NiCr2Te4 (C2/m)

The starting structure is that of Cr3Te4 (C2/m), with 1/3 of the Cr replaced by Ni in one ordered arrangement.

Method
The geometry is from PBE (420 eV cutoff) under symmetry constraints. Single-point runs followed with r2SCAN. Values from the machine-learned potential MACE-MPA-0 follow a separate relaxation.

Computing times, on virtual CPUs of a shared Intel Xeon (Granite Rapids) server
Method | k-points | One run
PBE | 11×11×7 | 2 min on 16 CPUs
r2SCAN | 11×11×7 | 1.9 min on 16 CPUs
MACE-MPA-0 | n/a | under 1 s on 1 CPU
One run is the wall time to compute the 7-atom cell from scratch, at fixed geometry with those k-points, plus any analysis of its bands, orbitals and charges, which differs between methods.

Bulk NiCr2Te4 was computed with parallel spins. At its relaxed geometry under PBE, the lower of two antiparallel starts ends within 15 meV per magnetic atom, so the true order is left open.

Structure
The crystal is monoclinic (C2/m). Its primitive cell in JSON:
{"lattice_angstrom": [[6.7319, -1.9761, -0.1314], [6.7319, 1.9761, -0.1314], [-3.2167, 0.0, 6.0215]], "species": ["Cr", "Cr", "Ni", "Te", "Te", "Te", "Te"], "fractional": [[0.7443, 0.7443, 0.7266], [0.2557, 0.2557, 0.2734], [0.0, 0.0, 0.0], [0.6297, 0.6297, 0.97], [0.3703, 0.3703, 0.03], [0.8837, 0.8837, 0.5494], [0.1163, 0.1163, 0.4506]]}

Stability
At 0 K, MACE-MPA-0 finds no imaginary vibration in a supercell of 56 atoms.

Properties
Property | Method and value
Formation energy (eV/atom) | PBE gives −0.158, MACE-MPA-0 gives −0.195
Spin moment per atom (μB) | PBE gives 0.76, r2SCAN gives 1.02
Volume per atom (Å³) | PBE gives 22.65, MACE-MPA-0 gives 22.99
Bulk modulus (GPa) | MACE-MPA-0 gives 60

It has no band gap in PBE, and the states at the Fermi level are mainly Te p, Ni d and Cr d. The hybrid HSE06 in a DFT program has no result, as its electronic state failed the program's own checks.